Be2Sn2P3As (C2)

The starting structure is a calculated one from the Open Quantum Materials Database.

We optimised the atoms and lattice with plane-wave r2SCAN in our DFT code, keeping the symmetry. We then ran G0W0@HSE06 (VASP) on the result. For comparison we relaxed it with PBEsol (our DFT code).

Computing times, on virtual CPUs of a shared AMD EPYC server
Method | k-points | One run
r2SCAN (our DFT code) | 8×8×8 | 2.8 min on 1 CPU
PBEsol (our DFT code) | 8×8×8 | 2 min on 1 CPU
r2SCAN+SOC (our DFT code) | 8×8×8 | 3.1 min on 2 CPUs
DD-PBE0 (our DFT code) | 5×5×5 | 60 s on 2 CPUs
HSE06 (VASP) | 3×3×3 | not given
G0W0@HSE06 (VASP) | 3×3×3 | not given
QSGW (VASP) | 2×2×2 | not given
One run is the wall time to compute the 8-atom cell from scratch, at fixed geometry with those k-points, plus any analysis of its bands, orbitals and charges, which differs between methods. One run of DD-PBE0 (our DFT code) leaves out the run for its permittivity. Semilocal runs correct the energies, forces and stresses of HSE06 (VASP) for a coarse k-mesh, and a single run's time leaves them out.

The G0W0@HSE06 gap is rough, as its basis and k-mesh aren't fully converged. The formation energy's elemental references include orthorhombic P.

{"space_group": "C2 (No. 5)", "abc_angstrom": [12.24, 5.458, 5.459], "angles": [90, 116.29, 90], "sites": [["Be", "4c", 0.1285, 0.0007, 0.3872], ["P", "2b", 0, 0.8089, 0.5], ["P", "4c", 0.2499, 0.2568, 0.7006], ["As", "2a", 0, 0.2006, 0], ["Sn", "4c", 0.3741, 0.0125, 0.128]]}

Be has 1 As at 2.28 and 3 P at 2.19 to 2.20 Å; Sn has 1 As at 2.59 and 3 P at 2.52 to 2.53 Å.

Property | r2SCAN | G0W0@HSE06 | PBEsol
Band gap (eV) | 1.07 | 1.71 | 0.66
Formation energy (eV/atom) | −0.285 | n/a | −0.215
Volume per atom (Å³) | 20.44 | n/a | 20.08
Bulk modulus (GPa) | 76 | n/a | 75
Harmonic-mean electron mass (m_e) | 0.329 | n/a | n/a
Harmonic-mean hole mass (m_e) | 0.23 | n/a | n/a

In r2SCAN the gap is indirect; the valence edge is mainly P p and As p; the conduction edge is mainly P p and Sn s. QSGW tends to overestimate gaps. The self-consistent QSGW in the program VASP gives a band gap of 1.57 eV. VdW-DF2 in the program VASP disagrees on the volume per atom, giving 22.09 Å³.

At 0 K, PBEsol finds no imaginary vibration at the zone centre.